Relaxed structures: LuScFe4O8

In LuScFe4O8, every Fe atom was replaced by Al, Mn or Ni. Each began in the structure of LuScFe4O8, and the atoms and the lattice relaxed within its symmetry.

LuScMn4O8 (C2/m), spin-polarized, not the ground state, unstable to distortion according to a learned potential, relaxed in PBEsol:
{"group": "C2/m", "cell": {"a": 16.454, "b": 3.434, "c": 5.93, "beta": 96.97}, "sites": [["Lu", "2a", 0, 0, 0], ["Mn", "4i", 0.1774, 0, 0.3952], ["Mn", "4i", 0.1776, 0.5, 0.8905], ["O", "4i", 0.0587, 0.5, 0.8408], ["O", "4i", 0.0601, 0, 0.3648], ["O", "4i", 0.1931, 0, 0.0654], ["O", "4i", 0.1968, 0.5, 0.5638], ["Sc", "2d", 0, 0.5, 0.5]]}

LuScAl4O8 (C2/m), held on the lattice of LuScFe4O8, relaxed in PBEsol:
{"group": "C2/m", "cell": {"a": 16.619, "b": 3.38, "c": 5.845, "beta": 96.8}, "sites": [["Al", "4i", 0.1788, 0, 0.3931], ["Al", "4i", 0.1792, 0.5, 0.8927], ["Lu", "2a", 0, 0, 0], ["O", "4i", 0.0694, 0.5, 0.8511], ["O", "4i", 0.0695, 0, 0.3613], ["O", "4i", 0.1958, 0, 0.0605], ["O", "4i", 0.1985, 0.5, 0.5705], ["Sc", "2d", 0, 0.5, 0.5]]}
